Relaxed structures: W2MoCo3

Biaxial strain was applied to W2MoCo3 in the (010) plane. Positive strain is tensile. Indices refer to the conventional cell of the ordered crystal (Pmm2). The atoms and the rest of the lattice relaxed, so that the only stress is the imposed one.

W2MoCo3 (Pmm2), relaxed in PBEsol:
{"group": "Pmm2", "cell": {"a": 2.664, "b": 3.531, "c": 8.181}, "sites": [["Co", "1a", 0, 0, 0.3423], ["Co", "1a", 0, 0, 0.6654], ["Co", "1d", 0.5, 0.5, 0.8241], ["Mo", "1d", 0.5, 0.5, 0.1784], ["W", "1a", 0, 0, 0.972], ["W", "1d", 0.5, 0.5, 0.5177]]}

W2MoCo3 (Pmm2), relaxed in HSE06:
{"group": "Pmm2", "cell": {"a": 2.636, "b": 3.563, "c": 8.187}, "sites": [["Co", "1a", 0, 0, 0.3424], ["Co", "1a", 0, 0, 0.6624], ["Co", "1d", 0.5, 0.5, 0.8237], ["Mo", "1d", 0.5, 0.5, 0.1805], ["W", "1a", 0, 0, 0.9714], ["W", "1d", 0.5, 0.5, 0.5196]]}

W2MoCo3 (Pmm2), relaxed in HISS:
{"group": "Pmm2", "cell": {"a": 2.629, "b": 3.539, "c": 8.198}, "sites": [["Co", "1a", 0, 0, 0.3435], ["Co", "1a", 0, 0, 0.6611], ["Co", "1d", 0.5, 0.5, 0.8231], ["Mo", "1d", 0.5, 0.5, 0.18], ["W", "1a", 0, 0, 0.9715], ["W", "1d", 0.5, 0.5, 0.5209]]}

W2MoCo3 (Pmm2), -2.4% biaxial strain in the (010) plane, relaxed in r2SCAN:
{"group": "Pmm2", "cell": {"a": 2.607, "b": 3.662, "c": 8.041}, "sites": [["Co", "1a", 0, 0, 0.3412], ["Co", "1a", 0, 0, 0.6651], ["Co", "1d", 0.5, 0.5, 0.8237], ["Mo", "1d", 0.5, 0.5, 0.1791], ["W", "1a", 0, 0, 0.9734], ["W", "1d", 0.5, 0.5, 0.5175]]}

W2MoCo3 (Pmm2), -2.4% biaxial strain in the (010) plane, relaxed in PBEsol:
{"group": "Pmm2", "cell": {"a": 2.6, "b": 3.657, "c": 7.984}, "sites": [["Co", "1a", 0, 0, 0.34], ["Co", "1a", 0, 0, 0.6651], ["Co", "1d", 0.5, 0.5, 0.8251], ["Mo", "1d", 0.5, 0.5, 0.1789], ["W", "1a", 0, 0, 0.9738], ["W", "1d", 0.5, 0.5, 0.517]]}

W2MoCo3 (Pmm2), -2.4% biaxial strain in the (010) plane, relaxed in HSE06:
{"group": "Pmm2", "cell": {"a": 2.572, "b": 3.677, "c": 7.991}, "sites": [["Co", "1a", 0, 0, 0.3409], ["Co", "1a", 0, 0, 0.6627], ["Co", "1d", 0.5, 0.5, 0.8242], ["Mo", "1d", 0.5, 0.5, 0.1804], ["W", "1a", 0, 0, 0.9731], ["W", "1d", 0.5, 0.5, 0.5186]]}

W2MoCo3 (Pmm2), -2.4% biaxial strain in the (010) plane, relaxed in HISS:
{"group": "Pmm2", "cell": {"a": 2.564, "b": 3.649, "c": 8.001}, "sites": [["Co", "1a", 0, 0, 0.3422], ["Co", "1a", 0, 0, 0.6618], ["Co", "1d", 0.5, 0.5, 0.8239], ["Mo", "1d", 0.5, 0.5, 0.18], ["W", "1a", 0, 0, 0.9723], ["W", "1d", 0.5, 0.5, 0.5198]]}

W2MoCo3 (Pmm2), -1.2% biaxial strain in the (010) plane, relaxed in r2SCAN:
{"group": "Pmm2", "cell": {"a": 2.639, "b": 3.599, "c": 8.14}, "sites": [["Co", "1a", 0, 0, 0.3424], ["Co", "1a", 0, 0, 0.6651], ["Co", "1d", 0.5, 0.5, 0.8234], ["Mo", "1d", 0.5, 0.5, 0.1788], ["W", "1a", 0, 0, 0.9724], ["W", "1d", 0.5, 0.5, 0.5179]]}

W2MoCo3 (Pmm2), -1.2% biaxial strain in the (010) plane, relaxed in PBEsol:
{"group": "Pmm2", "cell": {"a": 2.632, "b": 3.594, "c": 8.082}, "sites": [["Co", "1a", 0, 0, 0.3411], ["Co", "1a", 0, 0, 0.6653], ["Co", "1d", 0.5, 0.5, 0.8246], ["Mo", "1d", 0.5, 0.5, 0.1788], ["W", "1a", 0, 0, 0.9729], ["W", "1d", 0.5, 0.5, 0.5173]]}

W2MoCo3 (Pmm2), -1.2% biaxial strain in the (010) plane, relaxed in HSE06:
{"group": "Pmm2", "cell": {"a": 2.603, "b": 3.619, "c": 8.089}, "sites": [["Co", "1a", 0, 0, 0.3417], ["Co", "1a", 0, 0, 0.6626], ["Co", "1d", 0.5, 0.5, 0.8239], ["Mo", "1d", 0.5, 0.5, 0.1806], ["W", "1a", 0, 0, 0.9722], ["W", "1d", 0.5, 0.5, 0.5191]]}

W2MoCo3 (Pmm2), -1.2% biaxial strain in the (010) plane, relaxed in HISS:
{"group": "Pmm2", "cell": {"a": 2.596, "b": 3.593, "c": 8.099}, "sites": [["Co", "1a", 0, 0, 0.343], ["Co", "1a", 0, 0, 0.6615], ["Co", "1d", 0.5, 0.5, 0.8235], ["Mo", "1d", 0.5, 0.5, 0.1801], ["W", "1a", 0, 0, 0.9716], ["W", "1d", 0.5, 0.5, 0.5203]]}

W2MoCo3 (Pmm2), +1.2% biaxial strain in the (010) plane, relaxed in r2SCAN:
{"group": "Pmm2", "cell": {"a": 2.703, "b": 3.476, "c": 8.338}, "sites": [["Co", "1a", 0, 0, 0.3449], ["Co", "1a", 0, 0, 0.6653], ["Co", "1d", 0.5, 0.5, 0.8226], ["Mo", "1d", 0.5, 0.5, 0.1773], ["W", "1a", 0, 0, 0.9708], ["W", "1d", 0.5, 0.5, 0.519]]}

W2MoCo3 (Pmm2), +1.2% biaxial strain in the (010) plane, relaxed in PBEsol:
{"group": "Pmm2", "cell": {"a": 2.696, "b": 3.471, "c": 8.279}, "sites": [["Co", "1a", 0, 0, 0.3435], ["Co", "1a", 0, 0, 0.6656], ["Co", "1d", 0.5, 0.5, 0.8234], ["Mo", "1d", 0.5, 0.5, 0.1778], ["W", "1a", 0, 0, 0.9714], ["W", "1d", 0.5, 0.5, 0.5183]]}

W2MoCo3 (Pmm2), +1.2% biaxial strain in the (010) plane, relaxed in HSE06:
{"group": "Pmm2", "cell": {"a": 2.666, "b": 3.512, "c": 8.286}, "sites": [["Co", "1a", 0, 0, 0.3432], ["Co", "1a", 0, 0, 0.6624], ["Co", "1d", 0.5, 0.5, 0.8233], ["Mo", "1d", 0.5, 0.5, 0.1801], ["W", "1a", 0, 0, 0.9709], ["W", "1d", 0.5, 0.5, 0.5201]]}

W2MoCo3 (Pmm2), +1.2% biaxial strain in the (010) plane, relaxed in HISS:
{"group": "Pmm2", "cell": {"a": 2.659, "b": 3.487, "c": 8.296}, "sites": [["Co", "1a", 0, 0, 0.3447], ["Co", "1a", 0, 0, 0.6609], ["Co", "1d", 0.5, 0.5, 0.8223], ["Mo", "1d", 0.5, 0.5, 0.1789], ["W", "1a", 0, 0, 0.9718], ["W", "1d", 0.5, 0.5, 0.5214]]}

W2MoCo3 (Pmm2), +2.4% biaxial strain in the (010) plane, relaxed in r2SCAN:
{"group": "Pmm2", "cell": {"a": 2.735, "b": 3.418, "c": 8.437}, "sites": [["Co", "1a", 0, 0, 0.3463], ["Co", "1a", 0, 0, 0.6652], ["Co", "1d", 0.5, 0.5, 0.8222], ["Mo", "1d", 0.5, 0.5, 0.1764], ["W", "1a", 0, 0, 0.9701], ["W", "1d", 0.5, 0.5, 0.5196]]}

W2MoCo3 (Pmm2), +2.4% biaxial strain in the (010) plane, relaxed in PBEsol:
{"group": "Pmm2", "cell": {"a": 2.728, "b": 3.411, "c": 8.377}, "sites": [["Co", "1a", 0, 0, 0.3449], ["Co", "1a", 0, 0, 0.6658], ["Co", "1d", 0.5, 0.5, 0.8228], ["Mo", "1d", 0.5, 0.5, 0.1771], ["W", "1a", 0, 0, 0.9707], ["W", "1d", 0.5, 0.5, 0.5188]]}

W2MoCo3 (Pmm2), +2.4% biaxial strain in the (010) plane, relaxed in HSE06:
{"group": "Pmm2", "cell": {"a": 2.698, "b": 3.453, "c": 8.384}, "sites": [["Co", "1a", 0, 0, 0.346], ["Co", "1a", 0, 0, 0.6618], ["Co", "1d", 0.5, 0.5, 0.8228], ["Mo", "1d", 0.5, 0.5, 0.1786], ["W", "1a", 0, 0, 0.9702], ["W", "1d", 0.5, 0.5, 0.5207]]}

W2MoCo3 (Pmm2), +2.4% biaxial strain in the (010) plane, relaxed in HISS:
{"group": "Pmm2", "cell": {"a": 2.691, "b": 3.43, "c": 8.394}, "sites": [["Co", "1a", 0, 0, 0.35], ["Co", "1a", 0, 0, 0.6613], ["Co", "1d", 0.5, 0.5, 0.8217], ["Mo", "1d", 0.5, 0.5, 0.1747], ["W", "1a", 0, 0, 0.9716], ["W", "1d", 0.5, 0.5, 0.5208]]}

W2MoCo3 (Pmm2), +2.4% biaxial strain in the (010) plane, other dimensions held, relaxed in r2SCAN:
{"group": "Pmm2", "cell": {"a": 2.735, "b": 3.537, "c": 8.437}, "sites": [["Co", "1a", 0, 0, 0.3454], ["Co", "1a", 0, 0, 0.6644], ["Co", "1d", 0.5, 0.5, 0.8234], ["Mo", "1d", 0.5, 0.5, 0.1768], ["W", "1a", 0, 0, 0.9702], ["W", "1d", 0.5, 0.5, 0.5197]]}

W2MoCo3 (Pmm2), +2.4% biaxial strain in the (010) plane, other dimensions held, relaxed in PBEsol:
{"group": "Pmm2", "cell": {"a": 2.728, "b": 3.531, "c": 8.377}, "sites": [["Co", "1a", 0, 0, 0.3437], ["Co", "1a", 0, 0, 0.6648], ["Co", "1d", 0.5, 0.5, 0.8244], ["Mo", "1d", 0.5, 0.5, 0.1774], ["W", "1a", 0, 0, 0.9707], ["W", "1d", 0.5, 0.5, 0.5189]]}

W2MoCo3 (Pmm2), +2.4% biaxial strain in the (010) plane, other dimensions held, relaxed in HSE06:
{"group": "Pmm2", "cell": {"a": 2.698, "b": 3.565, "c": 8.384}, "sites": [["Co", "1a", 0, 0, 0.3431], ["Co", "1a", 0, 0, 0.661], ["Co", "1d", 0.5, 0.5, 0.8242], ["Mo", "1d", 0.5, 0.5, 0.1802], ["W", "1a", 0, 0, 0.9708], ["W", "1d", 0.5, 0.5, 0.5207]]}

W2MoCo3 (Pmm2), +2.4% biaxial strain in the (010) plane, other dimensions held, relaxed in HISS:
{"group": "Pmm2", "cell": {"a": 2.691, "b": 3.541, "c": 8.394}, "sites": [["Co", "1a", 0, 0, 0.3453], ["Co", "1a", 0, 0, 0.6596], ["Co", "1d", 0.5, 0.5, 0.823], ["Mo", "1d", 0.5, 0.5, 0.1778], ["W", "1a", 0, 0, 0.972], ["W", "1d", 0.5, 0.5, 0.5222]]}
